Relaxed structures from a DFT study of interstitial P in YOF (R-3m)

They can include metastable forms and reference structures, such as a clean host or a free molecule. Learned potentials proposed many of the starting structures, and made any amorphous part.

A periodic cell (F22O22PY22, charge -3), relaxed in r2SCAN:
67
Lattice="7.5924 -6.5752 0 -7.5924 -2.1917 6.2998 -1.8981 -7.6711 -6.2998" pbc="T T T"
F -0.075 -8.779 -5.632
Y 3.868 -13.115 -4.613
Y -1.937 -9.874 -4.613
Y 1.855 -9.827 -4.575
O 2.082 -14.177 -4.094
O 3.746 -10.912 -4.024
O -1.892 -7.658 -4.008
O 1.83 -7.662 -4.038
O 0.045 -10.861 -3.923
O -1.959 -9.854 -2.364
O 5.657 -9.831 -2.409
O 1.87 -9.805 -2.25
O -3.795 -6.532 -2.322
O -0.013 -12.98 -2.22
O -5.65 -10.009 -2.241
O -0.034 -6.575 -2.24
Y -5.859 -7.779 -1.853
Y -3.794 -11.002 -1.779
Y 3.742 -10.942 -1.756
Y 5.622 -7.671 -1.778
Y -0.043 -10.886 -1.71
Y -1.983 -7.667 -1.714
Y 1.88 -7.65 -1.739
Y -0.099 -4.358 -1.686
F -3.914 -8.89 -0.817
F -0.133 -2.117 -0.778
F 1.872 -12.097 -0.715
F -1.961 -12.023 -0.706
F 3.918 -8.765 -0.73
F -1.982 -5.164 -0.658
F -5.791 -12.069 -0.642
F -7.66 -8.792 -0.609
F -0.341 -8.843 -0.579
F 2.16 -5.746 -0.526
F 1.89 -8.315 0.405
F -2.695 -7.318 0.389
F 0.578 -4.001 0.428
F -1.931 -14.218 0.644
F -5.76 -7.731 0.617
F 5.757 -7.596 0.645
F -4.048 -4.309 0.594
F -0.014 -11.064 0.674
F -3.864 -10.965 0.659
F 3.834 -4.299 0.699
P -0.246 -6.436 1.59
Y -1.965 -12.052 1.676
Y -7.646 -8.784 1.739
Y -3.844 -8.767 1.672
Y -5.833 -5.622 1.739
Y 0.153 -8.95 1.793
Y 3.592 -8.687 1.828
Y 2.065 -5.401 1.813
Y -2.41 -5.326 1.756
O -1.942 -9.844 2.154
O -1.975 -3.213 2.203
O -7.694 -6.637 2.29
O 1.909 -10.163 2.376
O -4.045 -6.644 2.398
O 1.908 -7.64 3.067
O -3.84 -8.81 3.925
O -0.138 -8.853 4.02
O -2.05 -5.472 3.995
O -5.796 -5.587 4.104
Y 0.075 -6.65 4.294
Y -5.745 -3.235 4.536
Y -3.871 -6.604 4.618
F -1.961 -7.651 5.569

A periodic cell (F22O22PY22, charge -1), relaxed in r2SCAN:
67
Lattice="7.5924 -6.5752 0 -7.5924 -2.1917 6.2998 -1.8981 -7.6711 -6.2998" pbc="T T T"
F 1.95 -11.92 -5.631
F -0.061 -8.744 -5.638
Y 3.829 -13.134 -4.584
Y -1.964 -9.831 -4.604
Y 1.891 -9.787 -4.553
O 3.749 -10.948 -3.998
O -1.907 -7.637 -4.019
O 1.847 -7.639 -4.033
O 0.023 -10.79 -3.949
O -2.01 -9.857 -2.369
O 5.676 -9.874 -2.377
O -0.004 -13.003 -2.251
O 1.884 -9.812 -2.266
O -3.797 -6.548 -2.281
O -0.032 -6.599 -2.242
Y -3.873 -10.948 -1.783
Y 5.649 -7.685 -1.776
Y -5.748 -7.642 -1.77
Y -0.062 -10.895 -1.728
Y 3.761 -10.932 -1.726
Y -1.959 -7.688 -1.727
Y 1.887 -7.652 -1.735
Y -0.084 -4.388 -1.698
F -3.941 -8.865 -0.765
F 1.895 -12.06 -0.703
F -5.755 -11.999 -0.698
F -1.987 -12.024 -0.731
F 3.948 -8.79 -0.723
F -7.649 -8.743 -0.717
F -0.12 -2.114 -0.736
F -0.35 -8.9 -0.602
F -1.908 -5.25 -0.59
F 2.121 -5.7 -0.529
F 1.878 -8.434 0.36
F -2.453 -7.433 0.472
F 0.354 -4.064 0.517
F -1.936 -14.234 0.621
F -5.741 -7.693 0.643
F -0.013 -11.144 0.659
F -3.855 -10.973 0.671
F 5.678 -7.617 0.702
F -3.967 -4.368 0.666
Y -1.973 -12.109 1.689
Y 0.078 -9.142 1.737
Y -7.635 -8.776 1.729
Y -3.829 -8.776 1.691
Y 3.652 -8.703 1.741
P -0.034 -6.646 1.663
Y -5.782 -5.604 1.769
Y -2.26 -5.38 1.759
Y 2.09 -5.233 1.754
O -1.961 -9.915 2.2
O -2.012 -3.249 2.224
O -7.662 -6.639 2.3
O 3.867 -6.5 2.252
O 1.927 -10.098 2.408
O -3.952 -6.602 2.374
O 1.285 -7.277 2.54
O -3.819 -8.793 3.945
O -0.082 -8.856 4.011
O -1.998 -5.466 3.992
O -3.89 -2.163 3.969
O -5.768 -5.588 4.12
Y 0.015 -6.611 4.433
Y -3.833 -6.615 4.603
Y -5.751 -3.314 4.598
F -1.938 -7.666 5.585

A periodic cell (F22O22PY22, charge +1), relaxed in r2SCAN:
67
Lattice="7.5924 -6.5752 0 -7.5924 -2.1917 6.2998 -1.8981 -7.6711 -6.2998" pbc="T T T"
F -0.08 -8.757 -5.651
F 1.974 -12.019 -5.537
Y 1.709 -9.855 -4.648
Y -1.973 -9.844 -4.595
Y 3.8 -13.148 -4.513
O -0.097 -10.963 -4.093
O 1.859 -7.719 -4.035
O -1.905 -7.633 -4.001
O 3.796 -10.843 -3.882
P 4.14 -9.366 -3.138
O 5.617 -9.78 -2.428
O 0.014 -13.147 -2.324
O 1.706 -9.964 -2.298
O -5.722 -9.865 -2.253
O -1.945 -9.837 -2.332
O -3.828 -6.58 -2.27
O 0.043 -6.574 -2.28
Y -0.092 -10.965 -1.801
Y -3.832 -10.935 -1.77
Y 1.945 -7.769 -1.755
Y -5.717 -7.703 -1.706
Y -1.888 -7.662 -1.725
Y 0.03 -4.423 -1.729
Y 3.605 -11.108 -1.442
F -1.875 -12.045 -0.765
F -0.083 -2.217 -0.757
F -5.759 -12.078 -0.682
F -3.785 -8.744 -0.684
F -0.027 -8.739 -0.687
F -1.93 -5.391 -0.75
F 1.927 -5.437 -0.68
F 1.824 -12.146 -0.609
F -7.602 -8.711 -0.638
F 3.8 -8.857 -0.478
F -3.784 -10.983 0.498
F 0.086 -10.914 0.603
F -1.897 -7.577 0.638
F -0.04 -4.397 0.642
F -1.939 -14.165 0.712
F -5.665 -7.711 0.74
F 1.919 -7.626 0.655
F 5.718 -7.582 0.676
F -3.825 -4.492 0.787
Y -1.677 -11.945 1.467
Y -3.744 -8.853 1.742
Y -7.591 -8.75 1.745
Y 0.086 -8.691 1.691
Y 1.907 -5.483 1.708
Y 3.781 -8.744 1.769
Y -5.658 -5.531 1.799
Y -1.891 -5.497 1.755
O -1.71 -9.712 2.247
O -1.933 -3.272 2.249
O 1.908 -9.872 2.297
O -7.585 -6.558 2.292
O -3.779 -6.638 2.336
O 3.812 -6.575 2.307
O 0.02 -6.538 2.292
O 0.067 -8.698 4.038
O -5.7 -5.493 4.026
O -1.899 -5.457 4.004
O -3.757 -8.786 4.051
Y -1.792 -9.684 4.603
Y -3.786 -6.584 4.569
Y 0.023 -6.538 4.552
Y -5.696 -3.292 4.555
F -1.875 -7.614 5.621

A periodic cell (F22O22PY22, charge +3), relaxed in r2SCAN:
67
Lattice="7.5924 -6.5752 0 -7.5924 -2.1917 6.2998 -1.8981 -7.6711 -6.2998" pbc="T T T"
F 0.021 -8.802 -5.68
Y 1.875 -9.875 -4.602
Y -1.866 -9.815 -4.623
Y 3.814 -13.195 -4.549
O 3.77 -10.985 -4.078
O -0.031 -10.98 -4.029
O -1.859 -7.693 -4.042
O 1.923 -7.714 -4.047
O -0.071 -13.246 -2.359
O 1.861 -9.889 -2.354
O -1.928 -9.896 -2.342
O 5.65 -9.822 -2.313
O -3.79 -6.601 -2.304
O 0.024 -6.578 -2.32
Y 3.733 -10.942 -1.866
Y 0 -4.352 -1.876
Y -0.032 -10.973 -1.783
Y -3.799 -10.938 -1.767
Y -5.643 -7.689 -1.767
Y -1.883 -7.716 -1.791
Y 1.873 -7.712 -1.768
Y 5.704 -7.593 -1.77
Y -1.667 -14.336 -1.404
F -1.891 -5.451 -0.968
F 1.802 -12.113 -0.762
F 0.037 -2.189 -0.813
F -5.647 -12.127 -0.745
F -1.912 -12.106 -0.707
F -3.857 -8.842 -0.745
F 0.039 -8.819 -0.728
F 3.712 -8.7 -0.678
F -7.395 -8.716 -0.562
F 1.833 -5.526 -0.643
F -1.911 -7.784 0.504
F -3.909 -4.4 0.534
F -3.784 -10.981 0.643
F -0.022 -10.975 0.648
F 0.059 -4.329 0.56
F 5.707 -7.743 0.665
F 3.721 -4.414 0.742
F -1.856 -14.292 0.78
F -5.44 -7.557 0.844
F 1.722 -7.59 0.84
Y -1.917 -5.06 1.13
Y -5.785 -5.44 1.622
Y -1.936 -12.071 1.721
Y -3.769 -8.89 1.667
Y -0.018 -8.875 1.663
Y 3.736 -8.699 1.697
Y 1.908 -5.456 1.745
Y -7.538 -8.803 1.767
O 1.882 -9.9 2.227
O -7.595 -6.559 2.222
O -0.518 -6.479 2.246
O -1.929 -3.284 2.244
O -1.877 -9.911 2.276
O 3.783 -6.562 2.275
O -3.205 -6.504 2.308
P -1.843 -6.921 3.081
O -5.6 -5.578 3.877
O -3.797 -2.216 3.949
O -3.889 -8.725 3.964
O 0.169 -8.695 4.001
O -1.839 -5.706 4.126
Y -5.638 -3.342 4.513
Y -3.979 -6.677 4.821
F -1.914 -7.732 5.743

A periodic cell (F22O22PY22, charge +5), relaxed in r2SCAN:
67
Lattice="7.5924 -6.5752 0 -7.5924 -2.1917 6.2998 -1.8981 -7.6711 -6.2998" pbc="T T T"
F -0.11 -8.754 -5.668
F 1.998 -11.932 -5.503
Y 1.78 -9.721 -4.803
Y 3.768 -13.137 -4.499
Y -1.891 -9.86 -4.503
O 3.969 -10.313 -4.233
O 1.792 -7.602 -4.008
O 0.105 -10.842 -3.895
O -1.912 -7.636 -3.943
P 4.186 -9.033 -3.184
O 2.731 -9.556 -2.517
O 3.935 -7.508 -2.502
O -0.041 -13.141 -2.296
O -1.931 -9.834 -2.261
O 5.34 -9.705 -2.297
O -3.805 -6.384 -2.321
O -5.728 -9.815 -2.24
O -0.012 -6.559 -2.204
Y -3.829 -10.916 -1.803
Y -0.126 -11 -1.743
Y -5.748 -7.639 -1.73
Y -1.909 -7.649 -1.736
Y 1.825 -7.614 -1.67
Y 0.093 -4.441 -1.654
Y 5.831 -7.625 -1.332
Y 3.805 -11.101 -1.248
F -1.928 -12.058 -0.822
F 0.216 -8.914 -0.832
F -3.808 -8.506 -0.772
F 2.151 -5.542 -0.817
F 1.794 -11.837 -0.709
F -7.685 -8.746 -0.698
F -0.089 -2.298 -0.661
F -1.839 -5.421 -0.592
F 3.924 -8.905 -0.35
F -4.254 -10.662 0.349
F -2.052 -14.34 0.608
F -5.762 -7.546 0.639
F -0.02 -10.884 0.722
F -1.835 -7.856 0.732
F 1.889 -7.623 0.686
F 0.182 -4.405 0.699
F 5.771 -7.564 0.858
F -3.809 -4.611 0.93
Y -1.585 -12.288 1.304
Y -3.941 -8.726 1.495
Y -7.642 -8.801 1.749
Y 0.114 -8.724 1.67
Y 3.797 -8.735 1.838
Y -1.852 -5.527 1.806
Y 1.948 -5.443 1.769
Y -5.685 -5.503 1.857
O -2.418 -10.412 2.075
O -1.881 -3.309 2.242
O 1.903 -9.85 2.304
O 0.043 -6.594 2.282
O 3.811 -6.535 2.322
O -7.599 -6.621 2.383
O -3.808 -6.757 2.456
O -0.137 -8.842 3.917
O -5.739 -5.459 4.042
O -1.887 -5.463 4.017
Y -0.018 -6.62 4.486
Y -5.726 -3.241 4.547
Y -3.777 -6.411 4.625
F -2.128 -7.727 5.546
F -3.925 -4.402 5.52

A periodic cell (F22O22PY22, charge -2, atomic moments summing to 0.8 μB), relaxed in r2SCAN:
67
Lattice="7.5924 -6.5752 0 -7.5924 -2.1917 6.2998 -1.8981 -7.6711 -6.2998" pbc="T T T"
F 1.949 -11.938 -5.623
F -0.066 -8.753 -5.635
Y 3.86 -13.114 -4.602
Y -1.969 -9.847 -4.603
Y 1.872 -9.806 -4.558
O 2.05 -14.16 -4.048
O 3.752 -10.924 -4.009
O -1.897 -7.64 -4.011
O 1.836 -7.649 -4.033
O 0.022 -10.814 -3.94
O -2.005 -9.852 -2.368
O 5.672 -9.859 -2.384
O -5.762 -9.88 -2.288
O 1.875 -9.811 -2.266
O -3.797 -6.531 -2.289
O 0.016 -12.983 -2.222
O -0.032 -6.589 -2.242
Y -3.862 -10.964 -1.79
Y -5.766 -7.672 -1.792
Y 5.644 -7.679 -1.772
Y -0.067 -10.881 -1.72
Y 3.752 -10.923 -1.734
Y -1.972 -7.671 -1.718
Y 1.878 -7.652 -1.738
Y -0.09 -4.384 -1.689
F -3.94 -8.863 -0.793
F 1.895 -12.076 -0.691
F -5.763 -12.024 -0.681
F -1.984 -12.014 -0.728
F -7.654 -8.758 -0.694
F 3.95 -8.772 -0.715
F -0.121 -2.122 -0.746
F -0.377 -8.876 -0.593
F -1.954 -5.24 -0.635
F 2.138 -5.725 -0.522
F 1.86 -8.509 0.32
F -2.524 -7.429 0.457
F 0.407 -4.048 0.494
F -1.921 -14.222 0.634
F -5.752 -7.713 0.633
F -4.003 -4.339 0.637
F -0.013 -11.106 0.667
F -3.863 -10.96 0.666
F 5.724 -7.588 0.671
P -0.128 -6.535 1.606
Y -1.963 -12.08 1.682
Y -7.64 -8.776 1.727
Y -3.834 -8.78 1.69
Y 0.117 -9.053 1.77
Y 3.568 -8.667 1.787
Y -5.801 -5.611 1.757
Y -2.325 -5.347 1.751
Y 2.093 -5.315 1.796
O -1.954 -9.888 2.193
O -2.02 -3.213 2.219
O -7.67 -6.637 2.298
O 1.918 -10.141 2.422
O -3.992 -6.624 2.379
O 1.59 -7.451 2.687
O -3.828 -8.802 3.942
O -0.095 -8.867 4.031
O -2.013 -5.466 3.983
O -5.776 -5.601 4.131
Y 0.068 -6.636 4.336
Y -3.836 -6.614 4.607
Y -5.752 -3.309 4.592
F -1.94 -7.651 5.571

A periodic cell (F22O22PY22, atomic moments summing to 0.8 μB), relaxed in r2SCAN:
67
Lattice="7.5924 -6.5752 0 -7.5924 -2.1917 6.2998 -1.8981 -7.6711 -6.2998" pbc="T T T"
F -0.071 -8.735 -5.651
F 1.971 -12.008 -5.531
Y 1.697 -9.808 -4.662
Y -1.961 -9.848 -4.59
Y 3.791 -13.152 -4.541
O -0.096 -10.967 -4.074
O 1.754 -7.611 -4.055
O -1.92 -7.656 -4
O 3.799 -10.768 -3.894
P 3.839 -9.175 -3.258
O -0.001 -13.154 -2.302
O -1.939 -9.855 -2.314
O 1.682 -9.942 -2.277
O 5.869 -9.913 -2.299
O -0.001 -6.573 -2.262
O -3.804 -6.532 -2.319
O -5.712 -9.849 -2.247
Y -3.82 -10.953 -1.781
Y -0.084 -10.98 -1.758
Y 1.887 -7.739 -1.756
Y 5.744 -7.688 -1.756
Y -5.696 -7.655 -1.711
Y -1.9 -7.659 -1.729
Y 0.062 -4.417 -1.715
Y 3.767 -11.004 -1.516
F -5.766 -12.097 -0.695
F -1.889 -12.066 -0.687
F 1.915 -12.091 -0.655
F -3.778 -8.687 -0.732
F -0.043 -8.747 -0.665
F -1.927 -5.474 -0.668
F 1.981 -5.474 -0.665
F 0.008 -2.191 -0.671
F -7.622 -8.704 -0.645
F 3.81 -8.819 -0.461
F -3.852 -10.898 0.431
F 0.091 -10.961 0.629
F -1.984 -14.183 0.74
F -5.649 -7.68 0.675
F -1.898 -7.626 0.672
F 1.906 -7.633 0.672
F 5.713 -7.601 0.695
F -0.014 -4.426 0.652
F -3.796 -4.456 0.765
Y -1.688 -11.974 1.627
Y -3.773 -8.853 1.698
Y -7.636 -8.732 1.732
Y 0.081 -8.709 1.709
Y -1.888 -5.51 1.746
Y 1.901 -5.477 1.728
Y 3.79 -8.743 1.775
Y -5.636 -5.516 1.759
O -1.703 -9.757 2.217
O -1.921 -3.286 2.246
O 1.923 -9.866 2.296
O -7.526 -6.577 2.258
O -3.77 -6.634 2.317
O 0.018 -6.553 2.31
O 3.805 -6.567 2.307
O -3.779 -8.813 3.997
O 0.036 -8.747 4.034
O -5.672 -5.491 4.005
O -1.896 -5.473 4.007
Y -3.776 -6.614 4.552
Y -0.002 -6.579 4.569
Y -5.701 -3.296 4.553
F -1.904 -7.667 5.602

A periodic cell (F22O22PY22, charge +2, atomic moments summing to 0.8 μB), relaxed in r2SCAN:
67
Lattice="7.5924 -6.5752 0 -7.5924 -2.1917 6.2998 -1.8981 -7.6711 -6.2998" pbc="T T T"
F -0.095 -8.75 -5.663
F 1.984 -12.003 -5.53
Y 1.699 -9.831 -4.681
Y -1.973 -9.848 -4.591
Y 3.794 -13.169 -4.534
O -0.076 -10.941 -4.085
O 1.849 -7.709 -4.032
O -1.914 -7.635 -4.003
O 3.83 -10.782 -3.915
P 4.132 -9.379 -3.143
O 5.523 -9.788 -2.399
O 0.023 -13.134 -2.329
O 1.826 -9.974 -2.293
O -5.729 -9.868 -2.267
O -1.934 -9.835 -2.33
O -3.834 -6.562 -2.282
O 0.033 -6.564 -2.278
Y -3.829 -10.928 -1.767
Y -0.052 -10.944 -1.825
Y -5.729 -7.713 -1.718
Y -1.889 -7.672 -1.729
Y 1.924 -7.724 -1.744
Y 0.048 -4.427 -1.697
Y 3.603 -11.177 -1.378
F -1.842 -12.032 -0.791
F -0.111 -2.228 -0.774
F -5.745 -12.055 -0.682
F -3.8 -8.736 -0.685
F -0.01 -8.749 -0.718
F 1.931 -5.454 -0.678
F -1.929 -5.392 -0.727
F 1.825 -12.169 -0.589
F -7.611 -8.709 -0.647
F 3.778 -8.875 -0.537
F -3.749 -10.987 0.547
F 0.11 -10.909 0.585
F -1.944 -14.153 0.708
F -1.892 -7.611 0.656
F 1.906 -7.643 0.661
F 5.703 -7.594 0.671
F -0.022 -4.393 0.653
F -5.683 -7.704 0.759
F -3.827 -4.487 0.81
Y -1.618 -11.968 1.401
Y -3.771 -8.808 1.735
Y -7.605 -8.75 1.745
Y 0.062 -8.705 1.695
Y 1.912 -5.482 1.713
Y 3.772 -8.751 1.757
Y -5.657 -5.524 1.827
Y -1.875 -5.492 1.771
O -1.756 -9.813 2.246
O 1.893 -9.874 2.298
O -3.772 -6.627 2.339
O 3.814 -6.582 2.298
O -7.604 -6.535 2.316
O 0.024 -6.547 2.287
O -1.933 -3.272 2.256
O -3.761 -8.776 4.046
O 0.039 -8.702 4.017
O -5.694 -5.498 4.047
O -1.889 -5.453 4.015
Y 0.03 -6.537 4.536
Y -5.708 -3.286 4.549
Y -1.805 -9.674 4.62
Y -3.774 -6.572 4.58
F -1.872 -7.614 5.631

A periodic cell (F22O22PY22, charge +4, atomic moments summing to 0.7 μB), relaxed in r2SCAN:
67
Lattice="7.5924 -6.5752 0 -7.5924 -2.1917 6.2998 -1.8981 -7.6711 -6.2998" pbc="T T T"
F 0.029 -8.81 -5.682
Y 3.82 -13.198 -4.55
Y 1.875 -9.869 -4.601
Y -1.866 -9.831 -4.617
O 3.767 -10.98 -4.076
O -1.851 -7.702 -4.056
O -0.029 -10.984 -4.034
O 1.942 -7.7 -4.035
O -0.065 -13.244 -2.36
O 1.858 -9.873 -2.359
O -1.936 -9.893 -2.347
O 5.646 -9.814 -2.319
O -3.791 -6.602 -2.308
O 0.038 -6.573 -2.324
Y 3.718 -10.946 -1.876
Y 0.004 -4.352 -1.888
Y -0.032 -10.962 -1.798
Y -3.804 -10.912 -1.756
Y -5.635 -7.682 -1.772
Y -1.877 -7.711 -1.812
Y 1.888 -7.7 -1.773
Y 5.688 -7.644 -1.727
Y -1.617 -14.308 -1.334
F -1.894 -5.438 -1.015
F -5.642 -12.116 -0.774
F 1.794 -12.1 -0.77
F 0.044 -2.173 -0.83
F -1.934 -12.103 -0.718
F -3.859 -8.839 -0.748
F 0.048 -8.808 -0.747
F 3.711 -8.699 -0.682
F -7.387 -8.747 -0.564
F 1.837 -5.532 -0.647
F -1.91 -7.744 0.481
F -3.785 -10.98 0.642
F -0.051 -10.974 0.632
F -3.922 -4.426 0.554
F 0.055 -4.357 0.561
F 5.703 -7.803 0.69
F -1.85 -14.277 0.821
F 1.724 -7.584 0.836
F -5.429 -7.532 0.845
F 3.731 -4.404 0.755
Y -1.923 -5.083 1.073
Y -3.779 -8.899 1.635
Y -0.015 -8.886 1.601
Y -5.826 -5.426 1.609
Y -1.951 -12.055 1.731
Y 3.737 -8.711 1.707
Y 1.941 -5.457 1.745
Y -7.534 -8.806 1.775
O 1.85 -9.884 2.244
O -7.605 -6.549 2.22
O -1.88 -9.852 2.285
O -3.144 -6.572 2.349
O 3.792 -6.571 2.271
O -0.541 -6.53 2.263
O -1.937 -3.363 2.268
P -1.81 -6.888 3.099
O -5.597 -5.561 3.864
O -3.809 -2.215 3.945
O -3.808 -8.668 3.95
O 0.05 -8.605 3.966
O -1.817 -5.821 4.217
Y -5.655 -3.322 4.508
Y -4.006 -6.656 4.854
F -1.91 -7.78 5.762

A periodic cell (F22O22PY22, charge +5), relaxed in r2SCAN:
67
Lattice="7.5924 -6.5752 0 -7.5924 -2.1917 6.2998 -1.8981 -7.6711 -6.2998" pbc="T T T"
F 0.048 -8.79 -5.528
F 1.917 -12.238 -5.185
Y -1.834 -9.874 -4.523
Y 3.891 -13.288 -4.399
Y 1.861 -9.913 -4.434
Y 0.076 -6.651 -4.448
O 3.762 -11.054 -3.925
O -0.029 -11.049 -3.94
O -1.814 -7.729 -3.912
O 2.017 -7.715 -3.824
O -1.922 -9.915 -2.254
O -5.702 -10.017 -2.232
O 5.675 -9.967 -2.223
O 1.825 -9.93 -2.213
O -3.758 -6.682 -2.186
O 0.012 -6.673 -2.185
O 0.083 -13.247 -2.146
Y -3.789 -10.972 -1.763
Y 3.748 -11.073 -1.737
Y -0.07 -11.02 -1.739
Y -1.881 -7.766 -1.657
Y -0.065 -4.538 -1.703
Y 5.872 -7.894 -1.601
Y -5.627 -7.769 -1.65
Y -1.68 -14.426 -1.517
Y 1.779 -7.858 -1.54
F 3.861 -6.943 -1.358
F -2.216 -12.342 -0.938
F 0.228 -2.416 -0.8
F 1.898 -12.031 -0.687
F -3.794 -8.9 -0.679
F -1.908 -5.466 -0.656
F 1.875 -5.469 -0.688
F -7.476 -8.871 -0.579
F -5.818 -12.369 -0.475
F -0.058 -8.833 -0.522
F 3.718 -9.309 -0.342
F -0.396 -11.068 0.585
F -3.823 -11.117 0.661
F 5.79 -7.722 0.678
F 0.179 -4.437 0.667
F -1.776 -14.282 0.818
F -5.608 -7.623 0.799
F -1.997 -7.616 0.819
F 1.852 -7.641 0.795
Y -6.173 -5.36 1.429
Y -1.53 -5.398 1.521
O -3.862 -5.318 1.526
Y -3.808 -9.026 1.55
Y -2.025 -12.159 1.843
Y 3.767 -8.825 1.814
Y -0.115 -8.747 1.869
Y 1.944 -5.6 1.956
O 1.738 -9.922 2.264
O -1.832 -3.348 2.251
O 3.858 -6.734 2.415
O -7.609 -6.587 2.419
O -2.009 -9.907 2.467
O -0.037 -6.574 2.536
P -3.888 -5.869 2.932
O -3.837 -7.383 3.011
O -5.173 -5.515 3.697
O -2.631 -5.457 3.715
O 0.043 -8.871 4.141
Y -5.641 -3.32 4.645
Y -3.749 -6.901 5.316
F -1.761 -7.566 5.731

A periodic cell (F22O22PY22, charge +1), relaxed in r2SCAN:
67
Lattice="7.5924 -6.5752 0 -7.5924 -2.1917 6.2998 -1.8981 -7.6711 -6.2998" pbc="T T T"
F 0.013 -8.792 -5.647
Y 3.748 -13.266 -4.577
Y -1.804 -9.86 -4.557
Y 1.918 -9.911 -4.576
O -1.883 -7.707 -4.051
O 1.882 -7.674 -4.079
O 0.016 -10.953 -4.025
O 3.823 -11.044 -4.043
O -0.001 -13.14 -2.258
O 1.906 -9.879 -2.338
O 5.721 -9.89 -2.297
O -3.833 -6.592 -2.312
O -0.058 -6.591 -2.344
O -1.784 -9.946 -2.206
O -5.509 -9.98 -2.147
Y 1.82 -7.637 -1.884
Y 3.829 -11.011 -1.808
Y -1.952 -7.749 -1.77
Y 5.702 -7.671 -1.784
Y 0.072 -10.962 -1.703
Y -5.709 -7.603 -1.702
Y -0.004 -4.406 -1.733
Y -3.577 -11.138 -1.433
F 3.74 -8.748 -1.016
F -7.522 -8.826 -0.762
F 1.963 -12.032 -0.664
F 0.012 -8.794 -0.696
F -1.919 -5.522 -0.696
F 1.86 -5.387 -0.736
F 0.04 -2.212 -0.693
F -1.805 -12.155 -0.578
F -5.663 -12.088 -0.65
F -3.754 -8.802 -0.595
F 5.623 -7.785 0.52
F 1.628 -7.456 0.507
F -1.87 -14.328 0.676
F 0.016 -10.973 0.703
F -1.896 -7.665 0.692
F -5.703 -7.646 0.662
F -0.087 -4.361 0.716
F 3.788 -4.438 0.689
F -3.727 -4.276 0.653
F -3.759 -11.019 0.799
Y 3.307 -8.686 1.109
Y -7.613 -8.776 1.69
Y -0.101 -8.765 1.717
Y -3.811 -8.746 1.735
Y -5.699 -5.481 1.739
Y 1.824 -5.435 1.748
Y -1.862 -12.113 1.776
Y -1.902 -5.534 1.754
O 1.852 -9.808 2.243
O -1.923 -9.877 2.272
O -7.56 -6.595 2.292
O -0.034 -6.587 2.336
O 3.611 -6.604 2.264
O -3.798 -6.546 2.276
O -1.778 -3.403 2.544
P -2.569 -1.963 2.889
O 0.006 -8.809 3.994
O -3.826 -8.729 3.982
O -5.687 -5.449 3.973
O -1.869 -5.546 4.086
Y -5.707 -3.329 4.548
Y -3.803 -6.579 4.582
Y 0.02 -6.642 4.588
F -1.897 -7.726 5.627

A periodic cell (F22O22PY22, charge -2, atomic moments summing to 0.6 μB), relaxed in r2SCAN:
67
Lattice="7.5924 -6.5752 0 -7.5924 -2.1917 6.2998 -1.8981 -7.6711 -6.2998" pbc="T T T"
Y 3.782 -13.11 -4.567
Y 1.903 -9.852 -4.519
Y -1.778 -9.733 -4.461
Y -0.064 -6.433 -4.235
O 0.013 -11.006 -4.016
O 3.88 -10.963 -4.024
O -2.022 -7.535 -3.888
F -0.019 -8.695 -2.982
O 2.042 -9.876 -2.261
O 5.693 -9.818 -2.263
O 0.014 -12.986 -2.189
O -1.995 -9.889 -2.171
O -3.849 -6.572 -2.235
O 0.008 -6.391 -2.045
Y 0.037 -10.829 -1.757
Y -5.716 -7.732 -1.773
Y -3.797 -11.046 -1.737
Y 3.844 -10.979 -1.724
Y -1.888 -7.682 -1.697
Y 1.87 -7.666 -1.735
Y 5.66 -7.663 -1.717
Y 0.054 -4.239 -1.642
F -2.024 -12.139 -0.652
F 1.944 -11.988 -0.669
F 3.803 -8.731 -0.655
F -1.92 -5.45 -0.67
F 1.988 -5.361 -0.674
F 0.015 -2.144 -0.701
F -5.347 -12.33 -0.623
F -3.879 -8.714 -0.634
F 0.048 -8.745 -0.559
P -7.385 -10.464 0.325
F -1.679 -14.274 0.618
F -0.087 -11.004 0.597
F -5.95 -7.625 0.588
F -3.801 -10.904 0.734
F -1.895 -7.658 0.661
F 1.945 -7.566 0.653
F 5.744 -7.62 0.665
F -3.73 -4.357 0.673
F 0.042 -4.351 0.673
F 3.792 -4.412 0.806
Y -5.704 -5.505 1.622
Y -1.892 -12.012 1.717
Y -3.784 -8.758 1.722
Y -0.027 -8.699 1.706
Y 3.867 -8.743 1.69
Y -1.872 -5.422 1.672
Y 1.932 -5.492 1.787
O 1.873 -9.877 1.985
O -3.819 -6.58 2.208
O -0.017 -6.526 2.214
O -1.813 -3.26 2.228
O -1.91 -9.848 2.253
O -5.617 -9.712 2.346
O 3.873 -6.574 2.284
O -7.595 -6.428 2.384
F 1.893 -7.625 3.605
O -1.854 -5.533 3.875
O -5.621 -5.446 3.922
O -3.682 -2.334 3.915
O -0.158 -8.797 3.954
O -3.77 -8.747 4.032
Y -5.752 -3.268 4.175
Y -3.768 -6.568 4.521
Y 0.026 -6.572 4.502
F -1.874 -7.568 5.648
